Crystal record: FeCo2Ni3 (P4mm)

The starting structure is that of Ni (Fm-3m), with 1/3 of the Ni replaced by Co and 1/6 of the Ni replaced by Fe in one ordered arrangement.

The geometry is from PBEsol (420 eV cutoff) under symmetry constraints. Single-point runs followed with r2SCAN. Values from the machine-learned potential MACE-MPA-0 follow a separate relaxation.

Computing times, on virtual CPUs of a shared Intel Xeon (Granite Rapids) server
Method | k-points | One run
PBEsol | 16×16×4 | 51 s on 8 CPUs
r2SCAN | 16×16×4 | 2 min on 12 CPUs
MACE-MPA-0 | n/a | under 1 s on 1 CPU
One run is the wall time to compute the 6-atom cell from scratch, at fixed geometry with those k-points, plus any analysis of its bands, orbitals and charges, which differs between methods.

The density of states is a broadened average over interpolated bands, and can be 20% or more from the value at the Fermi level itself. Bulk FeCo2Ni3 was computed with parallel spins. At its relaxed geometry under PBEsol, the lower of two antiparallel starts ends about 30 meV per magnetic atom higher, and no other order was tried.

The crystal is tetragonal (P4mm). Its primitive cell in extended XYZ format, in Å:
6
Lattice="2.4461 0 0 0 2.4461 0 0 0 10.5485" pbc="T T T"
Fe 1.223 1.223 5.258
Co 0 0 0.016
Co 0 0 7.064
Ni 1.223 1.223 1.73
Ni 0 0 3.5
Ni 1.223 1.223 8.804

Property | Method and value
Formation energy (eV/atom) | PBEsol gives −0.003, MACE-MPA-0 gives −0.004
Spin moment per atom (μB) | PBEsol gives 1.27, r2SCAN gives 1.43
Volume per atom (Å³) | PBEsol gives 10.52, MACE-MPA-0 gives 11.12
Bulk modulus (GPa) | MACE-MPA-0 gives 195
Density of states at E_F (states/eV per atom) | PBEsol gives 1.09, r2SCAN gives 0.83

It has no band gap in PBEsol, and the states at the Fermi level are mainly Co d and Ni d.

At 0 K, MACE-MPA-0 finds no imaginary vibration at the zone centre.